Relaxed structures: AgTlGeF6

Biaxial strain was applied to AgTlGeF6 in the (0001) plane. Positive strain is tensile. Indices refer to the conventional cell of the ordered crystal (P312). The atoms and the rest of the lattice relaxed, so that the only stress is the imposed one.

AgTlGeF6 (P312), -1.5% biaxial strain in the (0001) plane, relaxed in r2SCAN (doubtful: two programs disagree under PBEsol):
{"group": "P312", "cell": {"a": 5.797, "c": 5.5}, "sites": [["Ag", "1f", "2/3", "1/3", 0.5], ["F", "6l", 0.2554, 0.0019, 0.6897], ["Ge", "1b", 0, 0, 0.5], ["Tl", "1c", "1/3", "2/3", 0]]}

AgTlGeF6 (P312), -1.5% biaxial strain in the (0001) plane, relaxed in PBEsol (doubtful: two programs disagree under PBEsol):
{"group": "P312", "cell": {"a": 5.767, "c": 5.563}, "sites": [["Ag", "1f", "2/3", "1/3", 0.5], ["F", "6l", 0.258, 0.0013, 0.6892], ["Ge", "1b", 0, 0, 0.5], ["Tl", "1c", "1/3", "2/3", 0]]}

AgTlGeF6 (P312), -3% biaxial strain in the (0001) plane, relaxed in r2SCAN (doubtful: two programs disagree under PBEsol):
{"group": "P312", "cell": {"a": 5.708, "c": 5.645}, "sites": [["Ag", "1f", "2/3", "1/3", 0.5], ["F", "6l", 0.0019, 0.2581, 0.6861], ["Ge", "1b", 0, 0, 0.5], ["Tl", "1c", "1/3", "2/3", 0]]}

AgTlGeF6 (P312), -3% biaxial strain in the (0001) plane, relaxed in PBEsol (doubtful: two programs disagree under PBEsol):
{"group": "P312", "cell": {"a": 5.679, "c": 5.692}, "sites": [["Ag", "1f", "2/3", "1/3", 0.5], ["F", "6l", 0.0025, 0.2612, 0.6864], ["Ge", "1b", 0, 0, 0.5], ["Tl", "1c", "1/3", "2/3", 0]]}

AgTlGeF6 (P312), -4.5% biaxial strain in the (0001) plane, relaxed in r2SCAN (doubtful: two programs disagree under PBEsol):
{"group": "P312", "cell": {"a": 5.62, "c": 5.788}, "sites": [["Ag", "1f", "2/3", "1/3", 0.5], ["F", "6l", 0.0063, 0.263, 0.683], ["Ge", "1b", 0, 0, 0.5], ["Tl", "1c", "1/3", "2/3", 0]]}

AgTlGeF6 (P312), -4.5% biaxial strain in the (0001) plane, relaxed in PBEsol (doubtful: two programs disagree under PBEsol):
{"group": "P312", "cell": {"a": 5.592, "c": 5.821}, "sites": [["Ag", "1f", "2/3", "1/3", 0.5], ["F", "6l", 0.007, 0.2661, 0.6838], ["Ge", "1b", 0, 0, 0.5], ["Tl", "1c", "1/3", "2/3", 0]]}

AgTlGeF6 (P312), -4.5% biaxial strain in the (0001) plane, other dimensions held, relaxed in r2SCAN (doubtful: two programs disagree under PBEsol):
{"group": "P312", "cell": {"a": 5.62, "c": 5.354}, "sites": [["Ag", "1f", "2/3", "1/3", 0.5], ["F", "6l", 0.0007, 0.2595, 0.6966], ["Ge", "1b", 0, 0, 0.5], ["Tl", "1c", "1/3", "2/3", 0]]}

AgTlGeF6 (P312), -4.5% biaxial strain in the (0001) plane, other dimensions held, relaxed in PBEsol (doubtful: two programs disagree under PBEsol):
{"group": "P312", "cell": {"a": 5.592, "c": 5.436}, "sites": [["Ag", "1f", "2/3", "1/3", 0.5], ["F", "6l", 0.0023, 0.2632, 0.6957], ["Ge", "1b", 0, 0, 0.5], ["Tl", "1c", "1/3", "2/3", 0]]}
